Relaxed structures: GeBiSbTe4

One point defect at a time was put into GeBiSbTe4: Sb vacancy; Te-on-Bi antisite; Ge interstitial. The perfect cell has 28 atoms. Its lattice was held, and the atoms relaxed.

A neutral Sb vacancy in GeBiSbTe4 (R3m), 28-atom cell, relaxed in rev-vdW-DF2 (VASP):
{"group": "R3m", "cell": {"a": 8.64, "c": 41.364}, "sites": [["Bi", "3a", 0, 0, 0.4957], ["Bi", "9b", 0.0002, 0.5001, 0.503], ["Ge", "3a", 0, 0, 0.9268], ["Ge", "9b", 0.1681, 0.3362, 0.2667], ["Sb", "9b", 0.1707, 0.3415, 0.4014], ["Te", "3a", 0, 0, 0.2151], ["Te", "3a", 0, 0, 0.3621], ["Te", "3a", 0, 0, 0.6363], ["Te", "3a", 0, 0, 0.7868], ["Te", "9b", 0.0012, 0.5006, 0.6322], ["Te", "9b", 0.0038, 0.5019, 0.2144], ["Te", "9b", 0.0072, 0.5036, 0.7872], ["Te", "9b", 0.1701, 0.3402, 0.6971]]}

A neutral Te-on-Bi antisite in GeBiSbTe4 (R3m), 28-atom cell, relaxed in rev-vdW-DF2 (VASP):
{"group": "R3m", "cell": {"a": 8.64, "c": 41.364}, "sites": [["Bi", "9b", 0.1673, 0.3347, 0.3351], ["Ge", "3a", 0, 0, 0.4304], ["Ge", "9b", 0.1674, 0.3348, 0.7638], ["Sb", "3a", 0, 0, 0.5744], ["Sb", "9b", 0.1676, 0.3351, 0.9033], ["Te", "3a", 0, 0, 0.0068], ["Te", "3a", 0, 0, 0.132], ["Te", "3a", 0, 0, 0.2862], ["Te", "3a", 0, 0, 0.713], ["Te", "3a", 0, 0, 0.8623], ["Te", "9b", 0.1671, 0.3343, 0.4643], ["Te", "9b", 0.1679, 0.3358, 0.197], ["Te", "9b", 0.169, 0.338, 0.6209], ["Te", "9b", 0.1702, 0.3404, 0.0474]]}

A neutral Ge interstitial in GeBiSbTe4 (R3m), 28-atom cell, relaxed in rev-vdW-DF2 (VASP):
{"group": "R3m", "cell": {"a": 8.64, "c": 41.364}, "sites": [["Bi", "3a", 0, 0, 0.5026], ["Bi", "9b", 0.167, 0.3339, 0.8366], ["Ge", "3a", 0, 0, 0.9222], ["Ge", "3a", 0, 0, 0.9954], ["Ge", "9b", 0.1742, 0.3483, 0.2611], ["Sb", "3a", 0, 0, 0.0772], ["Sb", "9b", 0.0063, 0.5032, 0.0738], ["Te", "3a", 0, 0, 0.2137], ["Te", "3a", 0, 0, 0.3649], ["Te", "3a", 0, 0, 0.6314], ["Te", "3a", 0, 0, 0.7879], ["Te", "9b", 0.0029, 0.5014, 0.3674], ["Te", "9b", 0.0033, 0.5017, 0.2138], ["Te", "9b", 0.1671, 0.3342, 0.1217], ["Te", "9b", 0.1682, 0.3364, 0.9601]]}
